Relaxed structures: Hf5Ta2C7

One point defect at a time was put into Hf5Ta2C7: C vacancy (site 1 of 4); C vacancy (site 4 of 4). The perfect cell has 42 atoms. Its lattice was held, and the atoms relaxed.

Hf5Ta2C7 (C2/m), relaxed in r2SCAN:
{"group": "C2/m", "cell": {"a": 5.611, "b": 3.24, "c": 18.648, "beta": 95.76}, "sites": [["C", "2d", 0, 0.5, 0.5], ["C", "4i", 0.0728, 0, 0.2186], ["C", "4i", 0.1424, 0.5, 0.9271], ["C", "4i", 0.2153, 0, 0.6459], ["Hf", "2a", 0, 0, 0], ["Hf", "4i", 0.1425, 0, 0.428], ["Hf", "4i", 0.2148, 0.5, 0.1444], ["Ta", "4i", 0.0714, 0.5, 0.7137]]}

Hf5Ta2C7 (C2/m), relaxed in PBEsol:
{"group": "C2/m", "cell": {"a": 5.576, "b": 3.219, "c": 18.522, "beta": 95.76}, "sites": [["C", "2d", 0, 0.5, 0.5], ["C", "4i", 0.0727, 0, 0.2185], ["C", "4i", 0.1424, 0.5, 0.9272], ["C", "4i", 0.2153, 0, 0.6459], ["Hf", "2a", 0, 0, 0], ["Hf", "4i", 0.1425, 0, 0.4279], ["Hf", "4i", 0.2148, 0.5, 0.1445], ["Ta", "4i", 0.0714, 0.5, 0.7137]]}

A neutral C vacancy (site 1 of 4) in Hf5Ta2C7 (C2/m), 42-atom cell, relaxed in r2SCAN:
41
Lattice="4.8596 2.8057 0 -4.8596 2.8057 0 0 -1.8705 18.554" pbc="T T T"
Hf 0 0.083 0.047
Hf -1.692 2.765 0.047
Hf 1.692 2.765 0.047
C -3.234 1.873 1.323
C 0 1.865 1.323
C 3.234 1.873 1.323
Hf -1.62 0.936 2.714
Hf 1.62 0.936 2.714
Hf 0 3.742 2.67
C 0 -0.001 4.054
C -1.62 2.807 4.054
C 1.62 2.807 4.054
Ta -3.243 1.869 5.296
Ta 0 1.876 5.298
Ta 3.243 1.869 5.296
C -1.619 0.936 6.571
C 1.619 0.936 6.571
C 0 3.74 6.57
Hf 0 -0.001 7.938
Hf -1.622 2.806 7.938
Hf 1.622 2.806 7.938
C -3.24 1.87 9.273
C 0 1.87 9.277
C 3.24 1.87 9.273
Hf -1.618 0.936 10.627
Hf 1.618 0.936 10.627
Hf 0 3.737 10.627
C 0 -0.002 11.982
C -1.622 2.806 11.982
C 1.622 2.806 11.982
Ta -3.239 1.87 13.229
Ta 3.239 1.87 13.229
Ta 0 1.869 13.276
C -1.624 0.933 14.519
C 1.624 0.933 14.519
C 0 3.745 14.519
Hf 0 -0.079 15.819
Hf -1.688 2.845 15.819
Hf 1.688 2.845 15.819
C -3.24 1.871 17.207
C 3.24 1.871 17.207

A neutral C vacancy (site 1 of 4) in Hf5Ta2C7 (C2/m), 42-atom cell, relaxed in PBEsol:
41
Lattice="4.8289 2.788 0 -4.8289 2.788 0 0 -1.8587 18.4285" pbc="T T T"
Hf 0 0.076 0.045
Hf -1.675 2.75 0.045
Hf 1.675 2.75 0.045
C -3.212 1.862 1.315
C 0 1.852 1.315
C 3.212 1.862 1.315
Hf -1.61 0.929 2.694
Hf 1.61 0.929 2.694
Hf 0 3.717 2.654
C 0 -0.001 4.025
C -1.61 2.789 4.025
C 1.61 2.789 4.025
Ta -3.222 1.858 5.26
Ta 0 1.863 5.262
Ta 3.222 1.858 5.26
C -1.609 0.93 6.528
C 1.609 0.93 6.528
C 0 3.717 6.526
Hf 0 0 7.884
Hf -1.611 2.788 7.884
Hf 1.611 2.788 7.884
C -3.219 1.859 9.21
C 0 1.858 9.214
C 3.219 1.859 9.21
Hf -1.608 0.93 10.557
Hf 1.608 0.93 10.557
Hf 0 3.714 10.556
C 0 -0.002 11.9
C -1.611 2.789 11.9
C 1.611 2.789 11.9
Ta -3.219 1.858 13.139
Ta 3.219 1.858 13.139
Ta 0 1.858 13.184
C -1.616 0.926 14.422
C 1.616 0.926 14.422
C 0 3.723 14.422
Hf 0 -0.073 15.714
Hf -1.673 2.825 15.714
Hf 1.673 2.825 15.714
C -3.219 1.859 17.091
C 3.219 1.859 17.091

A neutral C vacancy (site 4 of 4) in Hf5Ta2C7 (C2/m), 42-atom cell, relaxed in r2SCAN:
{"group": "C2/m", "cell": {"a": 5.611, "b": 9.719, "c": 18.648, "beta": 95.76}, "sites": [["C", "4h", 0, 0.3334, 0.5], ["C", "4i", 0.0724, 0.5, 0.2187], ["C", "4i", 0.1423, 0, 0.927], ["C", "4i", 0.2142, 0.5, 0.6447], ["C", "8j", 0.0731, 0.1669, 0.2187], ["C", "8j", 0.1424, 0.3333, 0.9272], ["C", "8j", 0.2153, 0.1671, 0.6447], ["Hf", "2b", 0, 0.5, 0], ["Hf", "4g", 0, 0.1669, 0], ["Hf", "4i", 0.127, 0.5, 0.4255], ["Hf", "4i", 0.2145, 0, 0.1451], ["Hf", "8j", 0.1492, 0.1741, 0.4255], ["Hf", "8j", 0.2152, 0.3336, 0.1451], ["Ta", "4i", 0.0706, 0, 0.7115], ["Ta", "8j", 0.0714, 0.3333, 0.7144]]}

A neutral C vacancy (site 4 of 4) in Hf5Ta2C7 (C2/m), 42-atom cell, relaxed in PBEsol:
{"group": "C2/m", "cell": {"a": 5.576, "b": 9.658, "c": 18.522, "beta": 95.76}, "sites": [["C", "4h", 0, 0.3333, 0.5], ["C", "4i", 0.0725, 0.5, 0.2186], ["C", "4i", 0.1423, 0, 0.9271], ["C", "4i", 0.2138, 0.5, 0.6447], ["C", "8j", 0.0731, 0.1669, 0.2186], ["C", "8j", 0.1424, 0.3333, 0.9272], ["C", "8j", 0.2154, 0.1673, 0.6447], ["Hf", "2b", 0, 0.5, 0], ["Hf", "4g", 0, 0.1669, 0], ["Hf", "4i", 0.1282, 0.5, 0.4256], ["Hf", "4i", 0.2146, 0, 0.1452], ["Hf", "8j", 0.1488, 0.1735, 0.4256], ["Hf", "8j", 0.2152, 0.3335, 0.1452], ["Ta", "4i", 0.0705, 0, 0.7116], ["Ta", "8j", 0.0714, 0.3333, 0.7143]]}
